Mn5CoPd10Sn4 (R-3m)

The starting structure is that of Mn3Pd5Sn2 (R-3m), with the Mn on one of its sites replaced by Co.

Method
VASP relaxed the atoms and the lattice in PBE, with PBE PAW potentials (Mn_pv, Co, Pd, Sn_d), a 520 eV cutoff, Gaussian smearing of 0.1 eV and 7×7×7 k-points along the computed cell's own vectors. The spins are collinear and spin–orbit coupling is left out, so no moment has an orbital part. An atom's moment is the part within a sphere round it, so the atoms' moments needn't add up to the cell's. In a test, such moments on V to Ni lay typically 0.2 to 0.4 μB from measured ordered moments. In a test, a search of spin orders like the one below ended with antiparallel spins for three in four known antiferromagnets, and with parallel ones for seven in eight ferromagnets.

Computing times, on virtual CPUs of a shared Intel Xeon server
Method | k-points | Work | Runs | Total CPU time
PBE (VASP) | 7×7×7 | 1 cell of 20 atoms, relaxed | 5 | 17 h
A total includes any relaxation, mostly from another method's geometry, and further runs for band edges, spin states, other properties or references, whose cells and meshes can differ.

The PBE formation energy is against the pure elements, each relaxed by the same method, and has no fitted corrections. In a test on known compounds, such values lay typically 0.05 eV per atom from measured enthalpies, and over 0.18 in one case of ten. It doesn't show whether the crystal is stable against other compounds.

Structure
The crystal is trigonal (R-3m). Its 20-atom cell in extended XYZ format, in Å:
20
Lattice="4.4936 0 0 -2.2468 -3.8916 0 0 2.5944 -18.4586" pbc="T T T"
Mn 2.247 -1.297 -12.945
Mn 0 0 -5.513
Mn 0 0 -16.665
Mn 2.247 -1.297 -1.794
Mn 0 0 0
Co 2.247 1.297 -9.229
Pd 0 0 -13.804
Pd 0 -2.594 -6.459
Pd 2.247 -1.297 -10.203
Pd 2.247 1.297 -17.595
Pd 0 0 -2.691
Pd 2.247 -1.297 -15.767
Pd 0 0 -8.256
Pd 2.247 1.297 -12
Pd 0 -2.594 -0.864
Pd 2.247 -1.297 -4.654
Sn 0 -2.594 -3.656
Sn 2.247 -1.297 -7.46
Sn 0 0 -10.998
Sn 2.247 1.297 -14.803

Spin moments in μB, in the same order of atoms:
PBE: 3.91 3.91 3.94 3.94 4.01 1.71 0.06 0.06 0.02 0.25 0.11 0.11 0.02 0.06 0.25 0.06 −0.06 −0.03 −0.03 −0.06

Results
Property | Method and value
Net spin moment of the 20-atom cell | PBE gives 23.06 μB
Formation energy | PBE gives −0.299 eV/atom
Volume | PBE gives 16.14 Å³ per atom

In PBE the state given has parallel spins, and no gap or one of under 0.1 eV. Its spins started with sizes of 4 μB on Mn and 2.5 μB on Co. The crystal was first relaxed from a start with parallel spins, and two other patterns of signs were then tried at that geometry. The first state is the one given. The nearest other had antiparallel spins that don't cancel, with a net moment of 19.64 μB for this cell, and lay 5 meV per atom of Co or Mn above it. So small a difference leaves the true order open. The relaxation kept the symmetry of the atoms and their starting spins. Any distortions of under 0.02 Å were then averaged out.